Relaxed structures: CoNi7Ge4

In CoNi7Ge4, one Ni atom in 14 (site 2 of 7) was replaced by Cu or Ag. All runs used one cell of 24 atoms, in which the atoms and the lattice relaxed.

CoNi7Ge4 (Pm), relaxed in HSE06:
{"group": "Pm", "cell": {"a": 5.211, "b": 3.704, "c": 7.149, "beta": 90.22}, "sites": [["Co", "1b", 0.4508, 0.5, 0.3035], ["Ge", "1a", 0.226, 0, 0.1203], ["Ge", "1a", 0.7086, 0, 0.3826], ["Ge", "1b", 0.2833, 0.5, 0.613], ["Ge", "1b", 0.7836, 0.5, 0.8837], ["Ni", "1a", 0.0483, 0, 0.8017], ["Ni", "1a", 0.1527, 0, 0.4391], ["Ni", "1a", 0.5489, 0, 0.6992], ["Ni", "1a", 0.6659, 0, 0.0603], ["Ni", "1b", 0.3396, 0.5, 0.9378], ["Ni", "1b", 0.838, 0.5, 0.5605], ["Ni", "1b", 0.9544, 0.5, 0.1983]]}

Cu substituting for Ni (site 2 of 7) in CoNi7Ge4 (Pm), 1 in 14, relaxed in r2SCAN:
24
Lattice="-5.1103 -3.7763 -0.0157 5.1103 -3.7763 0.0157 0.0223 -3.7763 7.2012" pbc="T T T"
Ni -1.675 -5.688 0.416
Ni -1.675 -1.865 0.416
Ge 1.117 -5.667 0.844
Ge 1.117 -1.886 0.844
Ni -0.232 -7.553 1.505
Ni -0.218 -3.776 1.508
Co -2.796 -3.776 2.076
Co 2.335 -3.776 2.15
Ge -1.514 -5.642 2.738
Ge 3.596 -5.687 2.753
Ni 0.829 -5.681 3.178
Ni -4.281 -5.648 3.162
Cu -0.798 -7.553 4.023
Ni -0.91 -3.776 4.025
Ge 1.605 -7.553 4.411
Ge 1.419 -3.776 4.41
Ni -2.292 -5.723 5.081
Ni 2.818 -5.606 5.097
Ni 0.253 -9.419 5.721
Ni 0.253 -5.687 5.721
Ge -1.059 -7.553 6.438
Ge 4.068 -7.553 6.386
Ni -3.406 -7.553 6.737
Ni 1.714 -7.553 6.773

Cu substituting for Ni (site 2 of 7) in CoNi7Ge4 (Pm), 1 in 14, relaxed in PBEsol:
24
Lattice="-5.0591 -3.7796 -0.0182 5.0591 -3.7796 0.0182 0.0257 -3.7796 7.1965" pbc="T T T"
Ni -1.645 -5.692 0.416
Ni -1.645 -1.867 0.416
Ge 1.09 -5.673 0.837
Ge 1.09 -1.886 0.837
Ni -0.233 -7.559 1.523
Ni -0.219 -3.78 1.528
Co -2.77 -3.78 2.056
Co 2.307 -3.78 2.126
Ge -1.516 -5.648 2.744
Ge 3.543 -5.691 2.762
Ni -4.228 -5.653 3.157
Ni 0.831 -5.685 3.175
Cu -0.802 -7.559 4.021
Ni -0.902 -3.78 4.02
Ge 1.598 -7.559 4.404
Ge 1.43 -3.78 4.399
Ni -2.264 -5.722 5.098
Ni 2.795 -5.617 5.116
Ni 0.258 -9.429 5.697
Ni 0.258 -5.689 5.697
Ge -1.024 -7.559 6.439
Ge 4.046 -7.559 6.389
Ni -3.375 -7.559 6.729
Ni 1.688 -7.559 6.77

Cu substituting for Ni (site 2 of 7) in CoNi7Ge4 (Pm), 1 in 14, relaxed in r2SCAN+rVV10:
24
Lattice="-5.0766 -3.7701 -0.0168 5.0766 -3.7701 0.0168 0.0238 -3.7701 7.1827" pbc="T T T"
Ni -1.658 -5.679 0.417
Ni -1.658 -1.861 0.417
Ge 1.102 -5.658 0.838
Ge 1.102 -1.882 0.838
Ni -0.232 -7.54 1.51
Ni -0.218 -3.77 1.513
Co -2.778 -3.77 2.062
Co 2.318 -3.77 2.134
Ge -1.511 -5.633 2.735
Ge 3.565 -5.677 2.752
Ni 0.828 -5.672 3.169
Ni -4.248 -5.639 3.152
Cu -0.797 -7.54 4.014
Ni -0.905 -3.77 4.014
Ge 1.598 -7.54 4.398
Ge 1.419 -3.77 4.395
Ni -2.274 -5.711 5.077
Ni 2.802 -5.599 5.094
Ni 0.255 -9.403 5.697
Ni 0.255 -5.678 5.697
Ge -1.043 -7.54 6.424
Ge 4.05 -7.54 6.373
Ni -3.387 -7.54 6.718
Ni 1.701 -7.54 6.756

Cu substituting for Ni (site 2 of 7) in CoNi7Ge4 (Pm), 1 in 14, relaxed in HSE06:
24
Lattice="-5.2243 -3.7196 -0.0027 5.2243 -3.7196 0.0027 0.0047 -3.7196 7.1619" pbc="T T T"
Ni -1.756 -5.603 0.415
Ni -1.756 -1.836 0.415
Ge 1.178 -5.578 0.869
Ge 1.178 -1.861 0.869
Ni -0.24 -7.439 1.43
Ni -0.226 -3.72 1.427
Co -2.882 -3.72 2.139
Co 2.384 -3.72 2.208
Ge 3.698 -5.614 2.7
Ge -1.526 -5.545 2.698
Ni -4.424 -5.563 3.159
Ni 0.8 -5.596 3.162
Cu -0.799 -7.439 3.998
Ni -0.901 -3.72 4.011
Ge 1.609 -7.439 4.397
Ge 1.41 -3.72 4.4
Ni -2.348 -5.643 4.995
Ni 2.877 -5.516 4.997
Ni 0.246 -9.273 5.751
Ni 0.246 -5.605 5.751
Ge 4.118 -7.439 6.325
Ge -1.14 -7.439 6.389
Ni -3.469 -7.439 6.713
Ni 1.78 -7.439 6.727

Ag substituting for Ni (site 2 of 7) in CoNi7Ge4 (Pm), 1 in 14, relaxed in r2SCAN:
24
Lattice="-5.1454 -3.803 -0.0451 5.1454 -3.803 0.0451 0.0645 -3.803 7.2666" pbc="T T T"
Ni -1.708 -5.741 0.4
Ni -1.708 -1.865 0.4
Ge 1.131 -5.718 0.857
Ge 1.131 -1.888 0.857
Ni -0.226 -7.606 1.416
Ni -0.184 -3.803 1.556
Co -2.82 -3.803 2.047
Co 2.363 -3.803 2.166
Ge 3.626 -5.772 2.749
Ge -1.519 -5.637 2.704
Ni -4.26 -5.714 3.165
Ni 0.885 -5.695 3.21
Ni -0.887 -3.803 4.042
Ag -0.774 -7.606 4.082
Ge 1.734 -7.606 4.431
Ge 1.439 -3.803 4.479
Ni -2.313 -5.727 5.148
Ni 2.832 -5.682 5.193
Ni 0.285 -9.537 5.822
Ni 0.285 -5.675 5.822
Ge 4.068 -7.606 6.446
Ge -0.972 -7.606 6.608
Ni -3.33 -7.606 6.764
Ni 1.696 -7.606 6.835

Ag substituting for Ni (site 2 of 7) in CoNi7Ge4 (Pm), 1 in 14, relaxed in PBEsol:
24
Lattice="-5.0921 -3.8053 -0.0458 5.0921 -3.8053 0.0458 0.0648 -3.8053 7.2569" pbc="T T T"
Ni -1.675 -5.745 0.4
Ni -1.675 -1.866 0.4
Ge 1.102 -5.719 0.85
Ge 1.102 -1.892 0.85
Ni -0.227 -7.611 1.441
Ni -0.191 -3.805 1.569
Co -2.795 -3.805 2.031
Co 2.334 -3.805 2.144
Ge -1.523 -5.642 2.71
Ge 3.569 -5.774 2.756
Ni -4.21 -5.716 3.161
Ni 0.882 -5.7 3.206
Ni -0.879 -3.805 4.037
Ag -0.777 -7.611 4.072
Ge 1.717 -7.611 4.427
Ge 1.445 -3.805 4.465
Ni -2.281 -5.728 5.158
Ni 2.811 -5.688 5.204
Ni 0.288 -9.532 5.788
Ni 0.288 -5.69 5.788
Ge 4.059 -7.611 6.445
Ge -0.954 -7.611 6.595
Ni -3.317 -7.611 6.757
Ni 1.685 -7.611 6.83

Ag substituting for Ni (site 2 of 7) in CoNi7Ge4 (Pm), 1 in 14, relaxed in r2SCAN+rVV10:
24
Lattice="-5.1116 -3.7963 -0.0453 5.1116 -3.7963 0.0453 0.0644 -3.7963 7.2461" pbc="T T T"
Ni -1.692 -5.732 0.4
Ni -1.692 -1.861 0.4
Ge 1.115 -5.707 0.852
Ge 1.115 -1.886 0.852
Ni -0.227 -7.593 1.424
Ni -0.187 -3.796 1.558
Co -2.804 -3.796 2.034
Co 2.345 -3.796 2.15
Ge 3.594 -5.762 2.746
Ge -1.518 -5.627 2.701
Ni -4.228 -5.704 3.156
Ni 0.884 -5.685 3.201
Ni -0.881 -3.796 4.031
Ag -0.772 -7.593 4.069
Ge 1.725 -7.593 4.42
Ge 1.438 -3.796 4.464
Ni -2.293 -5.717 5.14
Ni 2.818 -5.672 5.185
Ni 0.286 -9.515 5.794
Ni 0.286 -5.67 5.794
Ge 4.055 -7.593 6.431
Ge -0.964 -7.593 6.589
Ni -3.318 -7.593 6.746
Ni 1.688 -7.593 6.817

Ag substituting for Ni (site 2 of 7) in CoNi7Ge4 (Pm), 1 in 14, relaxed in HSE06:
24
Lattice="-5.218 -3.7604 -0.0251 5.218 -3.7604 0.0251 0.0374 -3.7604 7.2335" pbc="T T T"
Ni -1.764 -5.676 0.406
Ni -1.764 -1.845 0.406
Ge 1.17 -5.648 0.871
Ge 1.17 -1.873 0.871
Ni -0.226 -7.521 1.367
Ni -0.196 -3.76 1.49
Co -2.885 -3.76 2.105
Co 2.39 -3.76 2.208
Ge 3.682 -5.717 2.707
Ge -1.536 -5.564 2.682
Ni -4.359 -5.651 3.166
Ni 0.859 -5.63 3.191
Ni -0.892 -3.76 4.034
Ag -0.778 -7.521 4.062
Ge 1.73 -7.521 4.414
Ge 1.429 -3.76 4.459
Ni -2.357 -5.674 5.079
Ni 2.861 -5.607 5.104
Ni 0.269 -9.425 5.842
Ni 0.269 -5.617 5.842
Ge 4.093 -7.521 6.393
Ge -1.054 -7.521 6.562
Ni -3.398 -7.521 6.752
Ni 1.74 -7.521 6.788
